Relaxed structures: V5Cu

In V5Cu, one Cu atom in 4 was replaced by Fe, Zn or Ag. All runs used one cell of 24 atoms, in which the atoms and the lattice relaxed.

V5Cu (C2/m), relaxed in r2SCAN:
{"group": "C2/m", "cell": {"a": 4.283, "b": 12.021, "c": 3.022, "beta": 90.03}, "sites": [["Cu", "2d", 0, 0.5, 0.5], ["V", "2a", 0, 0, 0], ["V", "4g", 0, 0.3262, 0], ["V", "4h", 0, 0.1632, 0.5]]}

V5Cu (C2/m), relaxed in PBEsol:
{"group": "C2/m", "cell": {"a": 4.199, "b": 12.016, "c": 3.015, "beta": 90.06}, "sites": [["Cu", "2d", 0, 0.5, 0.5], ["V", "2a", 0, 0, 0], ["V", "4g", 0, 0.327, 0], ["V", "4h", 0, 0.1625, 0.5]]}

V5Cu (C2/m), relaxed in HSE06:
{"group": "C2/m", "cell": {"a": 4.378, "b": 11.818, "c": 2.994, "beta": 90.02}, "sites": [["Cu", "2d", 0, 0.5, 0.5], ["V", "2a", 0, 0, 0], ["V", "4g", 0, 0.3228, 0], ["V", "4h", 0, 0.1651, 0.5]]}

Fe substituting for Cu in V5Cu (C2/m), 1 in 4, relaxed in r2SCAN:
{"group": "C2/m", "cell": {"a": 7.345, "b": 12.181, "c": 7.334, "beta": 109.89}, "sites": [["Cu", "2d", 0, 0.5, 0.5], ["Cu", "4i", 0.2445, 0.5, 0.2548], ["Fe", "2a", 0, 0, 0], ["V", "4g", 0, 0.3387, 0], ["V", "4h", 0, 0.1612, 0.5], ["V", "4i", 0.1219, 0, 0.3631], ["V", "4i", 0.1373, 0.5, 0.8772], ["V", "8j", 0.1199, 0.1665, 0.8798], ["V", "8j", 0.1258, 0.3271, 0.3754], ["V", "8j", 0.2475, 0.3345, 0.7495]]}

Fe substituting for Cu in V5Cu (C2/m), 1 in 4, relaxed in PBEsol:
{"group": "C2/m", "cell": {"a": 7.292, "b": 12.141, "c": 7.276, "beta": 110.35}, "sites": [["Cu", "2d", 0, 0.5, 0.5], ["Cu", "4i", 0.2443, 0.5, 0.2554], ["Fe", "2a", 0, 0, 0], ["V", "4g", 0, 0.339, 0], ["V", "4h", 0, 0.1609, 0.5], ["V", "4i", 0.122, 0, 0.3625], ["V", "4i", 0.1373, 0.5, 0.8773], ["V", "8j", 0.1206, 0.1668, 0.8793], ["V", "8j", 0.1258, 0.3274, 0.3753], ["V", "8j", 0.2477, 0.3348, 0.7495]]}

Fe substituting for Cu in V5Cu (C2/m), 1 in 4, relaxed in HSE06:
{"group": "C2/m", "cell": {"a": 7.359, "b": 11.929, "c": 7.346, "beta": 108.12}, "sites": [["Cu", "2d", 0, 0.5, 0.5], ["Cu", "4i", 0.2462, 0.5, 0.2533], ["Fe", "2a", 0, 0, 0], ["V", "4g", 0, 0.3361, 0], ["V", "4h", 0, 0.1625, 0.5], ["V", "4i", 0.1208, 0, 0.363], ["V", "4i", 0.1368, 0.5, 0.8783], ["V", "8j", 0.1174, 0.1692, 0.8825], ["V", "8j", 0.1247, 0.3233, 0.3766], ["V", "8j", 0.2478, 0.3335, 0.7489]]}

Zn substituting for Cu in V5Cu (C2/m), 1 in 4, relaxed in r2SCAN:
{"group": "C2/m", "cell": {"a": 7.428, "b": 12.044, "c": 7.425, "beta": 109.5}, "sites": [["Cu", "2d", 0, 0.5, 0.5], ["Cu", "4i", 0.248, 0, 0.7519], ["V", "4g", 0, 0.3365, 0], ["V", "4h", 0, 0.1645, 0.5], ["V", "4i", 0.1211, 0.5, 0.8743], ["V", "4i", 0.1254, 0, 0.3791], ["V", "8j", 0.1253, 0.3263, 0.3756], ["V", "8j", 0.1259, 0.1757, 0.8732], ["V", "8j", 0.2493, 0.1621, 0.2501], ["Zn", "2a", 0, 0, 0]]}

Zn substituting for Cu in V5Cu (C2/m), 1 in 4, relaxed in PBEsol:
{"group": "C2/m", "cell": {"a": 7.371, "b": 12.028, "c": 7.365, "beta": 110.33}, "sites": [["Cu", "2d", 0, 0.5, 0.5], ["Cu", "4i", 0.2477, 0, 0.7522], ["V", "4g", 0, 0.337, 0], ["V", "4h", 0, 0.1639, 0.5], ["V", "4i", 0.1205, 0.5, 0.8741], ["V", "4i", 0.1258, 0, 0.3795], ["V", "8j", 0.1254, 0.3271, 0.3756], ["V", "8j", 0.1257, 0.1749, 0.8733], ["V", "8j", 0.2495, 0.1614, 0.2502], ["Zn", "2a", 0, 0, 0]]}

Zn substituting for Cu in V5Cu (C2/m), 1 in 4, relaxed in HSE06:
{"group": "C2/m", "cell": {"a": 7.437, "b": 11.845, "c": 7.439, "beta": 107.83}, "sites": [["Cu", "2d", 0, 0.5, 0.5], ["Cu", "4i", 0.2484, 0, 0.7516], ["V", "4g", 0, 0.3353, 0], ["V", "4h", 0, 0.1659, 0.5], ["V", "4i", 0.1217, 0.5, 0.8741], ["V", "4i", 0.1253, 0, 0.3787], ["V", "8j", 0.1253, 0.3226, 0.3756], ["V", "8j", 0.1265, 0.179, 0.8726], ["V", "8j", 0.2491, 0.1645, 0.2498], ["Zn", "2a", 0, 0, 0]]}

Ag substituting for Cu in V5Cu (C2/m), 1 in 4, relaxed in r2SCAN:
{"group": "C2/m", "cell": {"a": 7.437, "b": 12.093, "c": 7.438, "beta": 108.84}, "sites": [["Ag", "2a", 0, 0, 0], ["Cu", "2d", 0, 0.5, 0.5], ["Cu", "4i", 0.2463, 0, 0.7531], ["V", "4g", 0, 0.3363, 0], ["V", "4h", 0, 0.1643, 0.5], ["V", "4i", 0.1143, 0.5, 0.871], ["V", "4i", 0.1299, 0, 0.3849], ["V", "8j", 0.1258, 0.3262, 0.3751], ["V", "8j", 0.1278, 0.1784, 0.871], ["V", "8j", 0.2487, 0.3367, 0.7476]]}

Ag substituting for Cu in V5Cu (C2/m), 1 in 4, relaxed in PBEsol:
{"group": "C2/m", "cell": {"a": 7.377, "b": 12.062, "c": 7.375, "beta": 109.28}, "sites": [["Ag", "2a", 0, 0, 0], ["Cu", "2d", 0, 0.5, 0.5], ["Cu", "4i", 0.2453, 0, 0.7541], ["V", "4g", 0, 0.3368, 0], ["V", "4h", 0, 0.1638, 0.5], ["V", "4i", 0.1139, 0.5, 0.8707], ["V", "4i", 0.1303, 0, 0.3853], ["V", "8j", 0.1262, 0.3266, 0.3752], ["V", "8j", 0.1274, 0.1783, 0.871], ["V", "8j", 0.2484, 0.3371, 0.7475]]}

Ag substituting for Cu in V5Cu (C2/m), 1 in 4, relaxed in HSE06:
{"group": "C2/m", "cell": {"a": 7.446, "b": 11.908, "c": 7.445, "beta": 107.43}, "sites": [["Ag", "2a", 0, 0, 0], ["Cu", "2d", 0, 0.5, 0.5], ["Cu", "4i", 0.2482, 0, 0.7516], ["V", "4g", 0, 0.3348, 0], ["V", "4h", 0, 0.1662, 0.5], ["V", "4i", 0.1157, 0.5, 0.8717], ["V", "4i", 0.1288, 0, 0.3839], ["V", "8j", 0.1252, 0.3226, 0.3752], ["V", "8j", 0.1285, 0.1811, 0.871], ["V", "8j", 0.2495, 0.3355, 0.7482]]}
